Crystal record: NpGa6 (P4/mmm)

This crystal was modelled from NpB6 (Pm-3m) by replacing B by Ga.

We optimised the atoms and lattice with plane-wave PBEsol in our DFT code, keeping the symmetry. For comparison we relaxed it with the machine-learned potential PET-OMat-S.

Computing times, on virtual CPUs of a shared AMD EPYC server
Method | k-points | One run
PBEsol (our DFT code) | 6×6×3 | 95 s on 4 CPUs
r2SCAN (VASP) | 6×6×3 | not given
HLE17 (VASP) | 6×6×3 | not given
HSE06 (our DFT code) | 4×4×2 | 7.9 min on 16 CPUs
PET-OMat-S | n/a | under 1 s on 1 CPU
One run is the wall time to compute the 14-atom cell from scratch, at fixed geometry with those k-points, plus any analysis of its bands, orbitals and charges, which differs between methods.

To within 0.02 Å, the relaxed crystal has the higher symmetry Pm-3m. A machine-learned potential finds that this structure, once disturbed, distorts and gains at least 598 meV per atom. In a test of crystals so near a higher symmetry, about one in twenty had stopped over 1 meV per atom short of its minimum. Several 5f metals to which DFT gives moments, such as δ-Pu and UAl2, really have no magnetic order. Spin-orbit coupling is strong in a 5f shell, and a method leaves it out unless its name or settings say otherwise. Spin-orbit coupling splits 5f bands by about 1 eV, so the gaps, masses and densities of states of a method without it are rough. PBEsol: Without a Hubbard U, the 5f levels lie too near the Fermi level, and PBEsol's volumes for magnetic 5f compounds are typically 4 to 5% below the measured ones. The density of states is a broadened average over interpolated bands, and can be 20% or more from the value at the Fermi level itself. The spins were started antiparallel, and another order may lie lower.

data_NpGa6
_symmetry_space_group_name_H-M 'P4/mmm'
_symmetry_Int_Tables_number 123
_cell_length_a 5.846
_cell_length_b 5.846
_cell_length_c 5.847
_cell_angle_alpha 90
_cell_angle_beta 90
_cell_angle_gamma 90
loop_
_atom_site_label
_atom_site_fract_x
_atom_site_fract_y
_atom_site_fract_z
Ga1 0.1946 0.5 0.5
Ga2 0.5 0.5 0.1946
Np1 0 0 0

At 0 K, PET-OMat-S finds it unstable, with imaginary vibration at the zone centre (down to 56i cm⁻¹). In PBEsol it is unstable against its elements.

Property | Method and value
Formation energy (eV/atom) | PBEsol gives 0.737, PET-OMat-S gives 0.595
Volume per atom (Å³) | PBEsol gives 28.54, PET-OMat-S gives 30.37
Density of states within 0.4 eV of E_F (states/eV per atom) | PBEsol gives 1.28

It has no band gap in PBEsol, and the states at the Fermi level are mainly Np f. In VASP, PBEsol gives a density of states within 0.4 eV of E_F of 1.40 states/eV per atom. r2SCAN in the program VASP disagrees on the density of states within 0.4 eV of E_F, giving 0.63 states/eV per atom. HLE17 in the program VASP disagrees on the density of states within 0.4 eV of E_F, giving 0.64 states/eV per atom.